Relaxed structures: Hf3ZrCN3

In Hf3ZrCN3, every Zr atom was replaced by Ti, Nb or Ta. Each began in the structure of Hf3ZrCN3, and the atoms and the lattice relaxed within its symmetry.

Hf3ZrCN3 (P3m1), relaxed in PBEsol:
{"group": "P3m1", "cell": {"a": 3.159, "c": 10.86}, "sites": [["C", "1a", 0, 0, 0.9996], ["Hf", "1b", "1/3", "2/3", 0.1222], ["Hf", "1b", "1/3", "2/3", 0.6252], ["Hf", "1c", "2/3", "1/3", 0.8775], ["N", "1a", 0, 0, 0.2521], ["N", "1a", 0, 0, 0.5019], ["N", "1a", 0, 0, 0.7464], ["Zr", "1c", "2/3", "1/3", 0.3751]]}

Hf3TiCN3 (P3m1), relaxed in PBEsol:
{"group": "P3m1", "cell": {"a": 3.103, "c": 10.685}, "sites": [["C", "1a", 0, 0, 0.0027], ["Hf", "1b", "1/3", "2/3", 0.129], ["Hf", "1b", "1/3", "2/3", 0.6184], ["Hf", "1c", "2/3", "1/3", 0.8774], ["N", "1a", 0, 0, 0.2609], ["N", "1a", 0, 0, 0.4933], ["N", "1a", 0, 0, 0.7435], ["Ti", "1c", "2/3", "1/3", 0.3749]]}

Hf3NbCN3 (P3m1), relaxed in PBEsol:
{"group": "P3m1", "cell": {"a": 3.109, "c": 10.857}, "sites": [["C", "1a", 0, 0, 0.0009], ["Hf", "1b", "1/3", "2/3", 0.121], ["Hf", "1b", "1/3", "2/3", 0.6268], ["Hf", "1c", "2/3", "1/3", 0.876], ["N", "1a", 0, 0, 0.2576], ["N", "1a", 0, 0, 0.4964], ["N", "1a", 0, 0, 0.7459], ["Nb", "1c", "2/3", "1/3", 0.3754]]}

Hf3TaCN3 (P3m1), relaxed in PBEsol:
{"group": "P3m1", "cell": {"a": 3.106, "c": 10.864}, "sites": [["C", "1a", 0, 0, 0.001], ["Hf", "1b", "1/3", "2/3", 0.1207], ["Hf", "1b", "1/3", "2/3", 0.627], ["Hf", "1c", "2/3", "1/3", 0.8761], ["N", "1a", 0, 0, 0.2586], ["N", "1a", 0, 0, 0.4955], ["N", "1a", 0, 0, 0.7456], ["Ta", "1c", "2/3", "1/3", 0.3755]]}

Hf3NbCN3 (P3m1), held on the lattice of Hf3ZrCN3, relaxed in r2SCAN:
{"group": "P3m1", "cell": {"a": 3.178, "c": 10.945}, "sites": [["C", "1a", 0, 0, 0.0011], ["Hf", "1b", "1/3", "2/3", 0.1197], ["Hf", "1b", "1/3", "2/3", 0.6276], ["Hf", "1c", "2/3", "1/3", 0.8763], ["N", "1a", 0, 0, 0.2571], ["N", "1a", 0, 0, 0.4973], ["N", "1a", 0, 0, 0.7455], ["Nb", "1c", "2/3", "1/3", 0.3755]]}

Hf3NbCN3 (P3m1), held on the lattice of Hf3ZrCN3, relaxed in PBEsol:
{"group": "P3m1", "cell": {"a": 3.159, "c": 10.86}, "sites": [["C", "1a", 0, 0, 0.0009], ["Hf", "1b", "1/3", "2/3", 0.1205], ["Hf", "1b", "1/3", "2/3", 0.6272], ["Hf", "1c", "2/3", "1/3", 0.876], ["N", "1a", 0, 0, 0.2578], ["N", "1a", 0, 0, 0.4965], ["N", "1a", 0, 0, 0.7456], ["Nb", "1c", "2/3", "1/3", 0.3755]]}
